Relaxed structures: MgSnSi2O6

A second layer was laid on a sheet of MgSnSi2O6, in different stackings. The atoms and the in-plane lattice relaxed, and the threefold axis kept the layers from sliding.

A sheet of MgSnSi2O6, relaxed in HSE06+D3 (VASP):
10
Lattice="-2.3722 4.1088 0 -2.3722 -4.1088 0 0 0 16.7114" pbc="T T F"
Sn -2.372 -1.37 6.471
O -1.51 0.123 7.718
O -3.883 1.247 7.718
O -1.723 2.739 7.718
Si 0 0 8.705
Si -2.372 1.37 8.705
O -3.293 0.226 9.673
O -0.921 1.144 9.673
O -2.902 2.739 9.673
Mg -2.372 -1.37 10.053

A sheet of MgSnSi2O6, relaxed in rev-vdW-DF2 (VASP):
10
Lattice="-2.3967 4.1511 0 -2.3967 -4.1511 0 0 0 16.7114" pbc="T T F"
Sn -2.397 -1.384 6.454
O -1.521 0.133 7.706
O -3.918 1.251 7.706
O -1.751 2.767 7.706
Si 0 0 8.705
Si -2.397 1.384 8.705
O -3.325 0.224 9.683
O -0.928 1.16 9.683
O -2.937 2.767 9.683
Mg -2.397 -1.384 10.074

A sheet of MgSnSi2O6, relaxed in r2SCAN+D3(BJ) (VASP):
10
Lattice="-2.3754 4.1142 0 -2.3754 -4.1142 0 0 0 16.7114" pbc="T T F"
Sn -2.375 -1.371 6.464
O -1.512 0.124 7.715
O -3.887 1.248 7.715
O -1.727 2.743 7.715
Si 0 0 8.705
Si -2.375 1.371 8.705
O -3.296 0.223 9.674
O -0.921 1.148 9.674
O -2.909 2.743 9.674
Mg -2.375 -1.371 10.062

A sheet of MgSnSi2O6, two layers, parallel, Sn over Mg, relaxed in HSE06+D3 (VASP):
20
Lattice="-2.3716 4.1077 0 -2.3716 -4.1077 0 0 0 23.8046" pbc="T T F"
Sn -1.448 -2.509 6.806
O -3.171 -2.509 8.053
O -0.587 -1.017 8.053
O -2.959 0.107 8.053
Si -3.82 -1.14 9.041
Si -1.448 0.23 9.041
O -2.371 -4.107 10.01
O -2.371 -0.911 10.01
O -1.975 1.599 10.01
Mg -1.448 -2.509 10.399
Sn -1.448 -2.509 13.447
O -3.168 -2.509 14.683
O -0.589 -1.02 14.683
O -2.96 0.11 14.683
Si -3.82 -1.14 15.669
Si -1.448 0.23 15.669
O -2.37 -4.104 16.637
O -2.37 -0.913 16.637
O -1.978 1.599 16.637
Mg -1.448 -2.509 17.016

A sheet of MgSnSi2O6, two layers, parallel, Sn over Mg, relaxed in rev-vdW-DF2 (VASP):
20
Lattice="-2.3968 4.1514 0 -2.3968 -4.1514 0 0 0 23.8046" pbc="T T F"
Sn -1.464 -2.535 6.76
O -3.214 -2.535 8.013
O -0.589 -1.02 8.013
O -2.986 0.101 8.013
Si -3.861 -1.152 9.011
Si -1.464 0.232 9.011
O -2.394 -4.147 9.99
O -2.394 -0.924 9.99
O -2 1.616 9.99
Mg -1.464 -2.535 10.382
Sn -1.464 -2.535 13.459
O -3.211 -2.535 14.702
O -0.59 -1.022 14.702
O -2.987 0.102 14.702
Si -3.861 -1.152 15.699
Si -1.464 0.232 15.699
O -2.392 -4.144 16.677
O -2.392 -0.927 16.677
O -2.004 1.616 16.677
Mg -1.464 -2.535 17.068

A sheet of MgSnSi2O6, two layers, parallel, Sn over Mg, relaxed in r2SCAN+D3(BJ) (VASP):
20
Lattice="-2.3748 4.1133 0 -2.3748 -4.1133 0 0 0 23.8046" pbc="T T F"
Sn -1.45 -2.512 6.807
O -3.176 -2.512 8.059
O -0.588 -1.018 8.059
O -2.963 0.107 8.059
Si -3.825 -1.141 9.048
Si -1.45 0.23 9.048
O -2.373 -4.11 10.019
O -2.373 -0.914 10.019
O -1.98 1.601 10.019
Mg -1.45 -2.512 10.414
Sn -1.45 -2.512 13.434
O -3.174 -2.512 14.674
O -0.589 -1.02 14.674
O -2.964 0.109 14.674
Si -3.825 -1.141 15.661
Si -1.45 0.23 15.661
O -2.371 -4.107 16.631
O -2.371 -0.917 16.631
O -1.984 1.601 16.631
Mg -1.45 -2.512 17.018

A sheet of MgSnSi2O6, two layers, parallel, Sn over Si, relaxed in HSE06+D3 (VASP):
20
Lattice="-2.3719 4.1082 0 -2.3719 -4.1082 0 0 0 23.1046" pbc="T T F"
Sn -1.449 -2.509 6.364
O -3.173 -2.509 7.61
O -0.587 -1.016 7.61
O -2.958 0.106 7.61
Si -3.821 -1.14 8.596
Si -1.449 0.23 8.597
O -2.369 -0.916 9.564
O -4.74 0.005 9.564
O -1.981 1.6 9.564
Mg -1.449 -2.509 9.957
Sn -1.449 0.23 13.181
O -2.956 -2.383 14.426
O -3.176 0.23 14.426
O -2.957 2.842 14.426
Si -1.449 -2.509 15.415
Si -3.821 -1.14 15.414
O -2.369 -1.364 16.382
O -4.352 0.23 16.382
O -2.369 1.824 16.382
Mg -1.449 0.23 16.767

A sheet of MgSnSi2O6, two layers, parallel, Sn over Si, relaxed in rev-vdW-DF2 (VASP):
20
Lattice="-2.3972 4.1521 0 -2.3972 -4.1521 0 0 0 23.1046" pbc="T T F"
Sn -1.464 -2.536 6.463
O -3.219 -2.536 7.711
O -0.587 -1.016 7.711
O -2.983 0.096 7.711
Si -3.861 -1.152 8.708
Si -1.464 0.232 8.708
O -2.391 -0.932 9.687
O -4.787 0.011 9.687
O -2.009 1.617 9.687
Mg -1.464 -2.536 10.11
Sn -1.464 0.232 13.048
O -2.982 -2.398 14.3
O -3.222 0.233 14.3
O -2.983 2.861 14.3
Si -1.464 -2.536 15.301
Si -3.861 -1.152 15.298
O -2.392 -1.374 16.278
O -4.404 0.232 16.278
O -2.391 1.839 16.278
Mg -1.464 0.232 16.675

A sheet of MgSnSi2O6, two layers, parallel, Sn over Si, relaxed in r2SCAN+D3(BJ) (VASP):
20
Lattice="-2.3748 4.1132 0 -2.3748 -4.1132 0 0 0 23.1046" pbc="T T F"
Sn -1.45 -2.512 6.47
O -3.181 -2.513 7.716
O -0.586 -1.014 7.716
O -2.96 0.103 7.716
Si -3.825 -1.141 8.704
Si -1.45 0.23 8.705
O -2.369 -0.923 9.675
O -4.742 0.01 9.675
O -1.989 1.602 9.675
Mg -1.45 -2.512 10.098
Sn -1.45 0.23 13.062
O -2.959 -2.384 14.312
O -3.182 0.231 14.312
O -2.96 2.843 14.312
Si -1.45 -2.512 15.303
Si -3.825 -1.141 15.301
O -2.37 -1.363 16.273
O -4.36 0.23 16.273
O -2.37 1.823 16.273
Mg -1.45 0.23 16.664
